Crystal record: Al3SbAs2 (P-3m1)

This crystal was built from In3PAs2 (P-3m1; itself made from InAs by substitution) by replacing In by Al, then replacing P by Sb.

VASP relaxed the cell in r2SCAN, with PBE PAW potentials (Al, As, Sb), a 520 eV cutoff, Gaussian smearing of 0.1 eV. That geometry also served for RPA@r2SCAN (VASP). A copy was also relaxed with PBEsol (VASP).

Computing times, on virtual CPUs of a shared AMD EPYC server
Method | k-points | One run
r2SCAN (VASP) | 11×11×4 | not given
r2SCAN (GPAW) | 11×11×4 | 2.7 min on 8 CPUs
PBEsol (VASP) | 11×11×4 | not given
OFR2 (VASP) | 11×11×4 | not given
LAK (VASP) | 11×11×4 | not given
HSEsol (VASP) | 10×10×4 | not given
HSE06 (VASP) | 10×10×4 | not given
RPA@r2SCAN (VASP) | n/a | not given
One run is the wall time to compute the 6-atom cell from scratch, at fixed geometry with those k-points, plus any analysis of its bands, orbitals and charges, which differs between methods. HSEsol (VASP) takes its exact exchange from every second k-point along each axis. HSE06 (VASP) takes its exact exchange from every second k-point along each axis. The RPA's time for a cell covers about twenty starts of its program, on the primitive cell and several k-meshes, which count as one run.

The RPA's numerical error is about 5 meV per atom in a crystal with a clear gap and 15 in one without, or at times three times that, so it doesn't resolve smaller differences. The density of states is a broadened average over interpolated bands, and can be 20% or more from the value at the Fermi level itself.

Property | Method and value
Formation energy (eV/atom) | r2SCAN gives −0.168, PBEsol gives −0.156, RPA@r2SCAN gives −0.234
Volume per atom (Å³) | r2SCAN gives 19.94, PBEsol gives 19.77
Bulk modulus (GPa) | r2SCAN gives 79, PBEsol gives 79
Density of states at E_F (states/eV per atom) | r2SCAN gives 0.30, PBEsol gives 0.33
Shear modulus (GPa) | r2SCAN gives 44, PBEsol gives 39
Debye temperature from elasticity (K) | r2SCAN gives 364, PBEsol gives 344

It has no band gap in r2SCAN. It has none in HSEsol or HSE06 either. LAK in the program VASP disagrees on the formation energy, giving 0.009 eV/atom.

At 0 K, PBEsol finds no imaginary vibration at the zone centre, though the machine-learned potential PET-OMAD-S finds it unstable, with imaginary vibration in a supercell of 24 atoms (down to 26i cm⁻¹).

The crystal is trigonal (P-3m1). Its primitive cell in extended XYZ format, in Å:
6
Lattice="3.7678 0 0 -1.8839 3.263 0 0 0 9.7291" pbc="T T T"
Sb 0 0 0
As 1.884 1.088 3.32
As 0 2.175 6.409
Al 0 2.175 1.92
Al 0 0 4.865
Al 1.884 1.088 7.81